Relaxed structures: Ga3AlN4

In Ga3AlN4, a fraction x of the N atoms was replaced by As. Every composition used one cell of 8 atoms with 4 of these sites, and the atoms and the lattice relaxed.

Ga3AlAsN3 (Pm), relaxed in PBEsol (VASP):
{"group": "Pm", "cell": {"a": 5.488, "b": 3.333, "c": 5.926, "beta": 91.42}, "sites": [["Al", "1b", 0.0248, 0.5, 0.288], ["As", "1b", 0.8641, 0.5, 0.6523], ["Ga", "1a", 0.023, 0, 0.8796], ["Ga", "1a", 0.5163, 0, 0.1691], ["Ga", "1b", 0.4351, 0.5, 0.6679], ["N", "1a", 0.3744, 0, 0.8502], ["N", "1a", 0.8884, 0, 0.1779], ["N", "1b", 0.374, 0.5, 0.3151]]}

Ga3AlAs2N2 (Pm), relaxed in PBEsol (VASP):
{"group": "Pm", "cell": {"a": 5.825, "b": 3.577, "c": 6.206, "beta": 90.45}, "sites": [["Al", "1b", 0.0419, 0.5, 0.6251], ["As", "1a", 0.3747, 0, 0.169], ["As", "1a", 0.8747, 0, 0.8305], ["Ga", "1a", 0.4612, 0, 0.7848], ["Ga", "1a", 0.9614, 0, 0.215], ["Ga", "1b", 0.5398, 0.5, 0.3715], ["N", "1b", 0.3684, 0.5, 0.645], ["N", "1b", 0.8778, 0.5, 0.3591]]}

Ga3AlAs3N (Pm), relaxed in PBEsol (VASP):
{"group": "Pm", "cell": {"a": 6.203, "b": 3.79, "c": 6.589, "beta": 90.48}, "sites": [["Al", "1b", 0.0702, 0.5, 0.6689], ["As", "1a", 0.3684, 0, 0.1642], ["As", "1a", 0.881, 0, 0.8126], ["As", "1b", 0.8682, 0.5, 0.3537], ["Ga", "1a", 0.4806, 0, 0.7936], ["Ga", "1a", 0.9775, 0, 0.1625], ["Ga", "1b", 0.4783, 0.5, 0.3788], ["N", "1b", 0.376, 0.5, 0.6657]]}

Ga3AlAs4 (Pm), relaxed in PBEsol (VASP):
{"group": "Pm", "cell": {"a": 6.585, "b": 3.996, "c": 6.921, "beta": 90.02}, "sites": [["Al", "1b", 0.9999, 0.5, 0.3329], ["As", "1a", 0.3744, 0, 0.8334], ["As", "1a", 0.8745, 0, 0.1664], ["As", "1b", 0.3747, 0.5, 0.3333], ["As", "1b", 0.8745, 0.5, 0.6669], ["Ga", "1a", 0.0003, 0, 0.8336], ["Ga", "1a", 0.501, 0, 0.1665], ["Ga", "1b", 0.5007, 0.5, 0.667]]}
